Relaxed structures: Au3Cu

In Au3Cu, one Cu atom in 8 was replaced by Li or Zn. All runs used one cell of 32 atoms, in which the atoms and the lattice relaxed.

Li substituting for Cu in Au3Cu (Pm-3m), 1 in 8, relaxed in r2SCAN (VASP):
{"group": "Pm-3m", "cell": {"a": 8.031}, "sites": [["Au", "12i", 0, 0.2503, 0.2503], ["Au", "12j", 0.2502, 0.2502, 0.5], ["Cu", "1b", 0.5, 0.5, 0.5], ["Cu", "3c", 0, 0.5, 0.5], ["Cu", "3d", 0, 0, 0.5], ["Li", "1a", 0, 0, 0]]}

Li substituting for Cu in Au3Cu (Pm-3m), 1 in 8, relaxed in PBEsol (VASP):
{"group": "Pm-3m", "cell": {"a": 7.951}, "sites": [["Au", "12i", 0, 0.2503, 0.2503], ["Au", "12j", 0.2502, 0.2502, 0.5], ["Cu", "1b", 0.5, 0.5, 0.5], ["Cu", "3c", 0, 0.5, 0.5], ["Cu", "3d", 0, 0, 0.5], ["Li", "1a", 0, 0, 0]]}

Zn substituting for Cu in Au3Cu (Pm-3m), 1 in 8, relaxed in r2SCAN (VASP):
{"group": "Pm-3m", "cell": {"a": 8.039}, "sites": [["Au", "12i", 0, 0.2508, 0.2508], ["Au", "12j", 0.2503, 0.2503, 0.5], ["Cu", "1b", 0.5, 0.5, 0.5], ["Cu", "3c", 0, 0.5, 0.5], ["Cu", "3d", 0, 0, 0.5], ["Zn", "1a", 0, 0, 0]]}
